Relaxed structures: K4NaCl5

Hydrostatic pressure was applied to K4NaCl5. The atoms and the lattice relaxed at each pressure.

K4NaCl5 (I4/m), relaxed in PBE (Quantum ESPRESSO):
{"group": "I4/m", "cell": {"a": 9.844, "c": 6.274}, "sites": [["Cl", "2b", 0, 0, 0.5], ["Cl", "8h", 0.0925, 0.2841, 0], ["K", "8h", 0.0966, 0.2985, 0.5], ["Na", "2a", 0, 0, 0]]}

K4NaCl5 (I4/m), relaxed in r2SCAN (VASP):
{"group": "I4/m", "cell": {"a": 9.72, "c": 6.198}, "sites": [["Cl", "2b", 0, 0, 0.5], ["Cl", "8h", 0.0929, 0.2827, 0], ["K", "8h", 0.0957, 0.2988, 0.5], ["Na", "2a", 0, 0, 0]]}

K4NaCl5 (I4/m), at 2 GPa, relaxed in PBE (Quantum ESPRESSO):
{"group": "I4/m", "cell": {"a": 9.551, "c": 6.083}, "sites": [["Cl", "2b", 0, 0, 0.5], ["Cl", "8h", 0.0937, 0.2829, 0], ["K", "8h", 0.0946, 0.2998, 0.5], ["Na", "2a", 0, 0, 0]]}

K4NaCl5 (I4/m), at 4 GPa, relaxed in PBE (Quantum ESPRESSO):
{"group": "I4/m", "cell": {"a": 9.348, "c": 5.951}, "sites": [["Cl", "2b", 0, 0, 0.5], ["Cl", "8h", 0.0945, 0.2819, 0], ["K", "8h", 0.0935, 0.3005, 0.5], ["Na", "2a", 0, 0, 0]]}

K4NaCl5 (I4/m), at 8 GPa, relaxed in PBE (Quantum ESPRESSO):
{"group": "I4/m", "cell": {"a": 9.059, "c": 5.763}, "sites": [["Cl", "2b", 0, 0, 0.5], ["Cl", "8h", 0.097, 0.2791, 0], ["K", "8h", 0.0903, 0.3035, 0.5], ["Na", "2a", 0, 0, 0]]}

K4NaCl5 (I4/m), at 8 GPa, relaxed in r2SCAN (VASP):
{"group": "I4/m", "cell": {"a": 9.016, "c": 5.735}, "sites": [["Cl", "2b", 0, 0, 0.5], ["Cl", "8h", 0.0975, 0.2771, 0], ["K", "8h", 0.0893, 0.3042, 0.5], ["Na", "2a", 0, 0, 0]]}
